InGaSSe (Pm)

The starting structure is that of InSe (P-6m2), with 1/2 of the Se replaced by S and 1/2 of the In replaced by Ga in one ordered arrangement.

How was it computed?
The geometry is from PBE+D3(BJ) (VASP, 450 eV cutoff) under symmetry constraints. Single-point runs followed with the hybrid PBE0@PBE (GPAW). Values from the machine-learned potential SevenNet-l3i5+D3(BJ) follow a separate relaxation.

Computing times, on virtual CPUs of a shared server
Method | k-points | One run
PBE+D3(BJ) (VASP) | 4×7×2 | not given
r2SCAN+D4 (VASP) | 4×7×2 | not given
PBE0@PBE (GPAW) | 2×4×1 | 1.7 min on 4 CPUs
SevenNet-l3i5+D3(BJ) | n/a | 1.1 s on 1 CPU
One run is the wall time to compute the 16-atom cell from scratch, at fixed geometry with those k-points, plus any analysis of its bands, orbitals and charges, which differs between methods.

The formation energy's elemental references include the S8 molecule.

Where are the atoms?
The crystal is monoclinic (Pm). Its primitive cell in extended XYZ format, in Å:
16
Lattice="6.6098 0 -0.0002 0 -3.8193 0 0.01 0 -16.044" pbc="T T T"
S 5.512 0 -5.352
S 1.104 0 -2.286
S 2.203 -1.91 -5.337
S 2.207 -1.91 -10.583
Ga 5.554 0 -1.283
Ga 5.533 0 -14.881
Ga 2.168 -1.91 -1.288
Ga 2.2 -1.91 -14.88
Se 4.412 -1.91 -2.42
Se 4.412 -1.91 -13.741
Se 5.511 0 -10.755
Se 1.12 0 -13.704
In 0.006 -1.91 -6.567
In 0.018 -1.91 -9.353
In 3.301 0 -6.564
In 3.293 0 -9.357

What does the calculation predict?
Method | Band gap (eV) | Formation energy (eV/atom) | Volume per atom (Å³) | Bulk modulus (GPa)
PBE+D3(BJ) | 0.70 | −0.565 | 25.31 | n/a
PBE0@PBE | 2.10 | n/a | n/a | n/a
SevenNet-l3i5+D3(BJ) | n/a | −0.578 | 25.68 | 33

In PBE+D3(BJ) the gap is direct; the valence edge is mainly Se p and S p.

What is known of its stability?
At 0 K, SevenNet-l3i5+D3(BJ) finds no imaginary vibration in a supercell of 64 atoms.